Relaxed structures: Nb2O5

In Nb2O5, one O atom in 30 (next to 3 Nb) was replaced by P or Se. All runs used one cell of 42 atoms, in which the atoms and the lattice relaxed.

P substituting for O (next to 3 Nb) in Nb2O5 (C2/m), 1 in 30, spin-polarized, relaxed in HSE06 (doubtful: the result may have an error that comes from the set-up or the analysis):
42
Lattice="0.1091 0 -7.922 -6.4215 -5.7994 -0.0058 -6.4215 5.7994 -0.0058" pbc="T T T"
O -10.344 -1.939 -7.922
O -6.321 -1.916 -7.926
O -12.682 0 -7.908
O -3.929 0 -7.914
O -10.344 1.939 -7.922
O -6.321 1.916 -7.926
Nb -4.432 -1.926 -7.685
Nb -10.81 0 -7.688
Nb -4.432 1.926 -7.685
O -8.261 -2.026 -6.009
O -1.733 0 -5.951
O -8.261 2.026 -6.009
O -4.466 -1.932 -5.925
O -10.694 0 -5.93
O -4.466 1.932 -5.925
Nb -8.269 -2.293 -4.272
Nb -8.269 2.293 -4.272
Nb -1.638 0 -4.179
O -6.413 -2.667 -4.01
O -10.309 -1.949 -3.977
O -12.647 0 -3.998
O -10.309 1.949 -3.977
O -6.413 2.667 -4.01
O -2.557 -1.668 -3.934
O -4.794 0 -3.934
O -2.557 1.668 -3.934
Nb -4.7 -1.925 -3.724
Nb -10.728 0 -3.736
Nb -4.7 1.925 -3.724
P -7.984 0 -3.642
O -8.294 -2.13 -2.027
O -4.595 -1.953 -1.964
O -10.784 0 -1.98
O -1.786 0 -1.989
O -4.595 1.953 -1.964
O -8.294 2.13 -2.027
Nb -8.301 -1.957 -0.277
Nb -8.301 1.957 -0.277
Nb -1.856 0 -0.223
O -8.744 0 -0.117
O -2.381 -1.904 -0.004
O -2.381 1.904 -0.004

P substituting for O (next to 3 Nb) in Nb2O5 (C2/m), 1 in 30, spin-polarized, relaxed in PBEsol (doubtful: the result may have an error that comes from the set-up or the analysis):
42
Lattice="0.1064 0 -7.8659 -6.4415 -5.8006 -0.0082 -6.4415 5.8006 -0.0082" pbc="T T T"
O -10.379 -1.94 -7.875
O -6.337 -1.912 -7.871
O -3.929 0 -7.868
O -10.379 1.94 -7.875
O -6.337 1.912 -7.871
O -12.715 0 -7.838
Nb -4.437 -1.929 -7.664
Nb -10.842 0 -7.666
Nb -4.437 1.929 -7.664
O -8.3 -2.022 -5.983
O -8.3 2.022 -5.983
O -4.47 -1.927 -5.87
O -10.683 0 -5.877
O -1.743 0 -5.918
O -4.47 1.927 -5.87
Nb -8.317 -2.298 -4.217
Nb -8.317 2.298 -4.217
Nb -1.638 0 -4.112
O -6.448 -2.699 -3.984
O -10.357 -1.955 -3.96
O -12.668 0 -3.976
O -10.357 1.955 -3.96
O -6.448 2.699 -3.984
O -2.589 -1.654 -3.891
O -4.893 0 -3.912
O -2.589 1.654 -3.891
Nb -4.741 -1.928 -3.732
Nb -10.749 0 -3.742
Nb -4.741 1.928 -3.732
P -8.013 0 -3.628
O -8.324 -2.113 -2.038
O -1.759 0 -1.982
O -8.324 2.113 -2.038
O -4.602 -1.952 -1.94
O -10.792 0 -1.949
O -4.602 1.952 -1.94
Nb -8.32 -1.95 -0.253
Nb -8.32 1.95 -0.253
Nb -1.861 0 -0.185
O -8.749 0 -0.116
O -2.378 -1.908 -0.008
O -2.378 1.908 -0.008

P substituting for O (next to 3 Nb) in Nb2O5 (C2/m), 1 in 30, spin-polarized, relaxed in r2SCAN (doubtful: the result may have an error that comes from the set-up or the analysis):
42
Lattice="0.1128 0 -7.9236 -6.4526 -5.8112 -0.0032 -6.4526 5.8112 -0.0032" pbc="T T T"
O -10.394 -1.943 -7.923
O -6.347 -1.918 -7.924
O -2.278 -1.907 -7.922
O -12.739 0 -7.892
O -3.947 0 -7.919
O -10.394 1.943 -7.923
O -6.347 1.918 -7.924
O -2.278 1.907 -7.922
Nb -4.45 -1.931 -7.694
Nb -10.86 0 -7.695
Nb -4.45 1.931 -7.694
O -8.306 -2.028 -6.017
O -1.751 0 -5.957
O -8.306 2.028 -6.017
O -4.48 -1.937 -5.914
O -10.717 0 -5.918
O -4.48 1.937 -5.914
Nb -8.307 -2.3 -4.261
Nb -8.307 2.3 -4.261
Nb -1.646 0 -4.164
O -6.443 -2.705 -4.011
O -10.358 -1.952 -3.976
O -12.699 0 -3.997
O -10.358 1.952 -3.976
O -6.443 2.705 -4.011
O -2.578 -1.667 -3.928
O -4.839 0 -3.935
O -2.578 1.667 -3.928
Nb -4.73 -1.934 -3.734
Nb -10.781 0 -3.742
Nb -4.73 1.934 -3.734
P -8.003 0 -3.644
O -8.338 -2.147 -2.035
O -4.612 -1.959 -1.954
O -10.827 0 -1.963
O -1.786 0 -1.994
O -4.612 1.959 -1.954
O -8.338 2.147 -2.035
Nb -8.339 -1.961 -0.267
Nb -8.339 1.961 -0.267
Nb -1.865 0 -0.208
O -8.775 0 -0.12

P substituting for O (next to 3 Nb) in Nb2O5 (C2/m), 1 in 30, spin-polarized, relaxed in r2SCAN+rVV10 (doubtful: the result may have an error that comes from the set-up or the analysis):
42
Lattice="0.1141 0 -7.8869 -6.44 -5.7964 -0.0019 -6.44 5.7964 -0.0019" pbc="T T T"
O -10.373 -1.938 -7.888
O -6.333 -1.91 -7.886
O -2.271 -1.903 -7.88
O -3.936 0 -7.885
O -10.373 1.938 -7.888
O -6.333 1.91 -7.886
O -2.271 1.903 -7.88
O -12.713 0 -7.842
Nb -4.438 -1.926 -7.663
Nb -10.837 0 -7.661
Nb -4.438 1.926 -7.663
O -8.291 -2.011 -5.994
O -8.291 2.011 -5.994
O -4.467 -1.933 -5.878
O -10.674 0 -5.881
O -1.756 0 -5.932
O -4.467 1.933 -5.878
Nb -8.29 -2.296 -4.237
Nb -8.29 2.296 -4.237
Nb -1.644 0 -4.134
O -6.431 -2.726 -3.997
O -10.336 -1.946 -3.957
O -12.67 0 -3.982
O -10.336 1.946 -3.957
O -6.431 2.726 -3.997
O -2.582 -1.662 -3.906
O -4.844 0 -3.92
O -2.582 1.662 -3.906
Nb -4.728 -1.932 -3.723
Nb -10.758 0 -3.727
Nb -4.728 1.932 -3.723
P -7.963 0 -3.61
O -8.323 -2.151 -2.033
O -1.776 0 -1.988
O -8.323 2.151 -2.033
O -4.601 -1.956 -1.939
O -10.803 0 -1.943
O -4.601 1.956 -1.939
Nb -8.322 -1.955 -0.262
Nb -8.322 1.955 -0.262
Nb -1.862 0 -0.197
O -8.754 0 -0.125

Se substituting for O (next to 3 Nb) in Nb2O5 (C2/m), 1 in 30, relaxed in HSE06 (doubtful: the result may have an error that comes from the set-up or the analysis):
42
Lattice="0.133 0 -7.9744 -6.4063 -5.8008 0.0139 -6.4063 5.8008 0.0139" pbc="T T T"
O -3.931 0 -7.958
O -10.312 -1.942 -7.948
O -2.265 -1.886 -7.933
O -12.655 0 -7.896
O -10.312 1.942 -7.948
O -2.265 1.886 -7.933
Nb -4.418 -1.922 -7.707
Nb -10.768 0 -7.688
Nb -4.418 1.922 -7.707
O -8.219 -2.009 -6.048
O -4.444 -1.943 -5.951
O -1.751 0 -5.979
O -4.444 1.943 -5.951
O -8.219 2.009 -6.048
O -10.652 0 -5.934
Nb -8.189 -2.262 -4.321
Nb -8.189 2.262 -4.321
Nb -1.648 0 -4.219
O -6.354 -2.608 -4.048
O -10.241 -1.917 -3.965
O -2.497 -1.719 -3.997
O -12.628 0 -4.016
O -2.497 1.719 -3.997
O -10.241 1.917 -3.965
O -6.354 2.608 -4.048
O -4.614 0 -3.942
Nb -4.605 -1.929 -3.729
Nb -10.722 0 -3.69
Nb -4.605 1.929 -3.729
Se -7.958 0 -3.34
O -8.27 -2.294 -1.995
O -4.559 -1.961 -1.975
O -10.894 0 -1.95
O -1.82 0 -2.005
O -4.559 1.961 -1.975
O -8.27 2.294 -1.995
Nb -8.306 -1.979 -0.283
Nb -8.306 1.979 -0.283
O -8.76 0 -0.16
Nb -1.868 0 -0.235
O -6.427 -1.906 0.002
O -6.427 1.906 0.002

Se substituting for O (next to 3 Nb) in Nb2O5 (C2/m), 1 in 30, relaxed in PBEsol (doubtful: the result may have an error that comes from the set-up or the analysis):
42
Lattice="0.1323 0 -7.9135 -6.4258 -5.8035 0.0128 -6.4258 5.8035 0.0128" pbc="T T T"
O -2.267 -1.891 -7.869
O -3.938 0 -7.904
O -2.267 1.891 -7.869
O -12.691 0 -7.818
Nb -4.427 -1.924 -7.679
Nb -10.8 0 -7.656
Nb -4.427 1.924 -7.679
O -8.253 -2 -6.015
O -8.253 2 -6.015
O -4.452 -1.947 -5.892
O -10.654 0 -5.871
O -1.768 0 -5.943
O -4.452 1.947 -5.892
Nb -8.221 -2.27 -4.265
Nb -8.221 2.27 -4.265
Nb -1.644 0 -4.152
O -6.379 -2.642 -4.019
O -2.521 -1.71 -3.957
O -12.651 0 -3.992
O -2.521 1.71 -3.957
O -6.379 2.642 -4.019
O -10.278 -1.923 -3.941
O -4.687 0 -3.915
O -10.278 1.923 -3.941
Nb -4.632 -1.933 -3.729
Nb -10.738 0 -3.69
Nb -4.632 1.933 -3.729
Se -7.986 0 -3.295
O -8.295 -2.297 -2.008
O -1.811 0 -2.001
O -8.295 2.297 -2.008
O -4.564 -1.965 -1.944
O -10.921 0 -1.917
O -4.564 1.965 -1.944
Nb -8.331 -1.975 -0.267
Nb -8.331 1.975 -0.267
O -8.771 0 -0.174
Nb -1.875 0 -0.197
O -10.478 -1.942 0.018
O -6.446 -1.897 -0.002
O -10.478 1.942 0.018
O -6.446 1.897 -0.002

Se substituting for O (next to 3 Nb) in Nb2O5 (C2/m), 1 in 30, relaxed in r2SCAN (doubtful: the result may have an error that comes from the set-up or the analysis):
42
Lattice="0.1383 0 -7.9709 -6.4346 -5.8131 0.0177 -6.4346 5.8131 0.0177" pbc="T T T"
O -3.948 0 -7.956
O -2.269 -1.89 -7.92
O -12.706 0 -7.873
O -2.269 1.89 -7.92
Nb -4.435 -1.926 -7.71
Nb -10.811 0 -7.686
Nb -4.435 1.926 -7.71
O -8.258 -2.011 -6.048
O -1.768 0 -5.982
O -8.258 2.011 -6.048
O -4.46 -1.951 -5.934
O -10.672 0 -5.912
O -4.46 1.951 -5.934
Nb -8.218 -2.27 -4.305
Nb -8.218 2.27 -4.305
Nb -1.654 0 -4.203
O -6.377 -2.655 -4.044
O -10.28 -1.919 -3.958
O -2.516 -1.719 -3.992
O -12.674 0 -4.01
O -2.516 1.719 -3.992
O -10.28 1.919 -3.958
O -6.377 2.655 -4.044
O -4.657 0 -3.94
Nb -4.631 -1.939 -3.734
Nb -10.767 0 -3.692
Nb -4.631 1.939 -3.734
Se -7.954 0 -3.337
O -8.31 -2.317 -2.003
O -4.573 -1.968 -1.961
O -1.826 0 -2.012
O -4.573 1.968 -1.961
O -8.31 2.317 -2.003
O -10.932 0 -1.93
Nb -8.344 -1.983 -0.276
Nb -8.344 1.983 -0.276
O -8.791 0 -0.162
Nb -1.876 0 -0.22
O -10.495 -1.946 0.028
O -6.458 -1.904 0.003
O -10.495 1.946 0.028
O -6.458 1.904 0.003

Se substituting for O (next to 3 Nb) in Nb2O5 (C2/m), 1 in 30, relaxed in r2SCAN+rVV10 (doubtful: the result may have an error that comes from the set-up or the analysis):
42
Lattice="0.1403 0 -7.93 -6.4211 -5.7981 0.0194 -6.4211 5.7981 0.0194" pbc="T T T"
O -2.262 -1.887 -7.872
O -2.262 1.887 -7.872
O -12.678 0 -7.819
Nb -4.425 -1.922 -7.675
Nb -4.425 1.922 -7.675
Nb -10.787 0 -7.646
O -8.24 -1.994 -6.02
O -1.773 0 -5.956
O -8.24 1.994 -6.02
O -4.451 -1.95 -5.895
O -10.63 0 -5.869
O -4.451 1.95 -5.895
Nb -8.195 -2.265 -4.276
Nb -8.195 2.265 -4.276
Nb -1.65 0 -4.173
O -6.361 -2.683 -4.023
O -2.518 -1.713 -3.972
O -12.642 0 -3.991
O -2.518 1.713 -3.972
O -6.361 2.683 -4.023
O -10.252 -1.912 -3.934
O -4.659 0 -3.921
O -10.252 1.912 -3.934
Nb -4.626 -1.937 -3.72
Nb -10.742 0 -3.675
Nb -4.626 1.937 -3.72
Se -7.905 0 -3.305
O -8.294 -2.324 -2.001
O -1.822 0 -2.007
O -8.294 2.324 -2.001
O -4.561 -1.965 -1.942
O -10.906 0 -1.908
O -4.561 1.965 -1.942
Nb -8.329 -1.977 -0.273
Nb -8.329 1.977 -0.273
O -8.773 0 -0.164
Nb -1.875 0 -0.209
O -10.476 -1.941 0.028
O -6.447 -1.891 0.002
O -4.077 0 0.013
O -10.476 1.941 0.028
O -6.447 1.891 0.002
